Relaxed structures: Sr2MgAg4Ga3

One point defect at a time was put into Sr2MgAg4Ga3: Mg-on-Ga antisite (5-fold site); Ga interstitial. The perfect cell has 30 atoms. Its lattice was held, and the atoms relaxed.

Sr2MgAg4Ga3 (P-4m2), relaxed in r2SCAN:
{"group": "P-4m2", "cell": {"a": 4.486, "c": 11.145}, "sites": [["Ag", "1c", 0.5, 0.5, 0.5], ["Ag", "1d", 0, 0, 0.5], ["Ag", "2g", 0, 0.5, 0.1404], ["Ga", "1b", 0.5, 0.5, 0], ["Ga", "2g", 0, 0.5, 0.3746], ["Mg", "1a", 0, 0, 0], ["Sr", "2g", 0, 0.5, 0.7392]]}

A neutral Mg-on-Ga antisite (5-fold site) in Sr2MgAg4Ga3 (P-4m2), 30-atom cell, relaxed in r2SCAN:
30
Lattice="4.486 4.486 0 -8.972 4.486 0 0 0 11.1449" pbc="T T T"
Mg -0.099 0.127 0.002
Ga -2.198 2.204 0.015
Ga 2.198 2.282 0.015
Mg 0.099 4.359 0.002
Mg -4.486 4.486 0.01
Ga -2.243 6.729 0.026
Ag -2.198 4.448 1.497
Ag -6.774 4.524 1.497
Ag 2.243 4.486 1.702
Sr -4.47 6.724 2.805
Sr -0.016 6.734 2.805
Sr 0 2.243 2.992
Ga -6.677 4.432 4.101
Ga -2.295 4.54 4.101
Ga 2.243 4.486 4.333
Ag -2.478 2.348 5.516
Ag -0.102 4.718 5.515
Ag -6.494 6.624 5.516
Ag -4.384 8.74 5.515
Ag -4.486 4.486 5.603
Ag -2.243 6.729 5.604
Mg 0 2.243 6.638
Ga -4.55 2.299 7.127
Ga -4.422 6.673 7.127
Sr 2.243 4.486 8.186
Sr -6.718 4.473 8.332
Sr -2.254 4.499 8.332
Ag 0 2.243 9.419
Ag 0.031 6.676 9.702
Ag -4.517 6.782 9.702

A neutral Mg-on-Ga antisite (5-fold site) in Sr2MgAg4Ga3 (P-4m2), 30-atom cell, relaxed in PBEsol:
30
Lattice="4.4414 4.4414 0 -8.8828 4.4414 0 0 0 11.0573" pbc="T T T"
Mg -0.085 0.105 0.006
Ga -2.18 2.183 0.015
Ga 2.18 2.258 0.015
Mg 0.085 4.336 0.006
Mg -4.441 4.441 0.009
Ga -2.221 6.662 0.022
Ag -2.181 4.406 1.499
Ag -6.702 4.477 1.499
Ag 2.221 4.441 1.687
Sr -4.429 6.658 2.788
Sr -0.012 6.666 2.788
Sr 0 2.221 2.97
Ga -6.605 4.384 4.067
Ga -2.277 4.499 4.067
Ga 2.221 4.441 4.284
Ag -2.442 2.321 5.47
Ag -0.098 4.66 5.469
Ag -6.441 6.562 5.47
Ag -4.344 8.664 5.469
Ag -4.441 4.441 5.557
Ag -2.221 6.662 5.556
Mg 0 2.221 6.626
Ga -4.503 2.277 7.061
Ga -4.38 6.606 7.061
Sr 2.221 4.441 8.125
Sr -6.651 4.428 8.261
Sr -2.232 4.455 8.261
Ag 0 2.221 9.368
Ag 0.03 6.615 9.607
Ag -4.472 6.709 9.607

A neutral Ga interstitial in Sr2MgAg4Ga3 (P-4m2), 30-atom cell, relaxed in r2SCAN:
31
Lattice="4.486 4.486 0 -8.972 4.486 0 0 0 11.1449" pbc="T T T"
Mg -0.023 4.626 0.023
Ga -2.325 2.363 0.072
Mg -4.528 4.426 0.066
Mg -4.448 8.902 0.058
Ga -6.783 5.29 1.537
Ag 2.225 4.568 1.617
Ag -2.096 7.347 1.638
Ag -2.252 4.574 1.669
Sr -0.118 2.368 2.916
Sr -4.618 6.809 3.112
Sr -4.176 2.223 3.177
Ga -6.779 4.55 3.989
Ga 2.294 4.486 4.283
Ga -2.231 4.583 4.311
Ag -4.596 4.543 5.542
Ag -2.249 6.894 5.516
Ag 0.071 0.097 5.596
Ag -2.09 2.245 5.648
Ag 2.165 2.214 5.595
Ag 0.047 4.396 5.638
Ga -4.454 2.241 6.839
Ga -4.521 6.794 6.885
Ga 0.05 2.231 7.15
Sr -2.285 4.478 8.051
Sr -6.733 4.473 8.244
Sr 2.266 4.515 8.249
Ag -4.409 2.271 9.443
Ag -4.568 6.697 9.482
Ag -0.093 2.281 9.727
Ga -2.269 6.296 10.568
Ga 2.237 2.555 10.966

A neutral Ga interstitial in Sr2MgAg4Ga3 (P-4m2), 30-atom cell, relaxed in PBEsol:
31
Lattice="4.4414 4.4414 0 -8.8828 4.4414 0 0 0 11.0573" pbc="T T T"
Mg -0.019 4.568 0.025
Ga -2.299 2.338 0.089
Mg -4.515 4.399 0.069
Mg -4.363 8.781 0.061
Ag 2.219 4.488 1.605
Ga -6.719 5.322 1.553
Ag -2.086 7.331 1.634
Ag -2.241 4.558 1.652
Sr -0.149 2.348 2.902
Sr -4.133 2.185 3.136
Sr -4.549 6.727 3.122
Ga -6.706 4.489 3.967
Ga 2.269 4.431 4.236
Ga -2.212 4.527 4.267
Ag 2.138 2.182 5.544
Ag -4.544 4.476 5.505
Ag -2.213 6.81 5.485
Ag 0.067 0.098 5.551
Ag -2.082 2.221 5.6
Ag 0.045 4.354 5.59
Ga -4.406 2.208 6.809
Ga -4.475 6.719 6.82
Ga 0.045 2.213 7.095
Sr -2.256 4.432 7.998
Sr -6.666 4.424 8.166
Sr 2.243 4.472 8.172
Ag -4.349 2.257 9.381
Ag -4.52 6.622 9.381
Ag -0.111 2.24 9.645
Ga -2.242 6.258 10.488
Ga 2.21 2.543 10.819
